MgCuZn2O4 (I-42m)

This crystal was modelled from MgCdZn2O4 (I-42m) by replacing Cd by Cu.

Structure relaxed by PBEsol in the program Quantum ESPRESSO. Also run on that structure: PBEsol+U (VASP; U = 5.2 eV on Cu d, U = 7.5 eV on Zn d). Relaxed separately: the machine-learned potential MACE-MPA-0.

Computing times, on virtual CPUs of a shared AMD EPYC server
Method | k-points | One run
PBEsol (Quantum ESPRESSO) | 11×11×11 | 3.9 min on 16 CPUs
PBEsol+U (VASP) | 11×11×11 | not given
TM (VASP) | 11×11×11 | not given
MACE-MPA-0 | n/a | under 1 s on 1 CPU
PBEsol+DMFT (w2dynamics) | 12×12×12 | not given
One run is the wall time to compute the 8-atom cell from scratch, at fixed geometry with those k-points, plus any analysis of its bands, orbitals and charges, which differs between methods. DMFT's k-points and times are for primitive cells, which can have fewer atoms, and one run covers its bands and all the iterations of its loop.

PBEsol often misses the gap of magnetic compounds like this one. The density of states is a broadened average over interpolated bands, and can be 20% or more from the value at the Fermi level itself. The spins were started parallel, and another order may lie lower.

The crystal is tetragonal (I-42m). Its primitive cell in fractional coordinates:
a, b, c = 5.607, 5.607, 5.607 Å; α, β, γ = 132.63°, 132.63°, 69.24°
O 0.8761 0.375 0
O 0.625 0.625 0.5011
O 0.375 0.8761 0
O 0.1239 0.1239 0.4989
Mg 0 0 0
Zn 0.25 0.75 0.5
Zn 0.75 0.25 0.5
Cu 0.5 0.5 0

At 0 K, MACE-MPA-0 finds no imaginary vibration in a supercell of 64 atoms.

Property | Method and value
Formation energy (eV/atom) | PBEsol gives −1.444, MACE-MPA-0 gives −1.568
Spin moment per atom (μB) | PBEsol gives 0.12, PBEsol+U gives 0.13
Volume per atom (Å³) | PBEsol gives 11.71, MACE-MPA-0 gives 12.31
Bulk modulus (GPa) | MACE-MPA-0 gives 113
Density of states at E_F (states/eV per atom) | PBEsol gives 0.64, PBEsol+U gives 0.52

It has no band gap in PBEsol, and the states at the Fermi level are mainly Cu d and O p. Dynamical mean-field theory (PBEsol+DMFT in w2dynamics; U = 9.4 eV and J = 0.98 eV on Cu d; a static U of 8 eV on O p) describes the paramagnet at 600 K. Such results depend on U and J, and a gap is typically 0.6 eV off. The paramagnet is an insulator, whose gap is set by a wide band with few states. It has a gap of about 3.1 eV and unscreened d moments of up to 0.9 μB.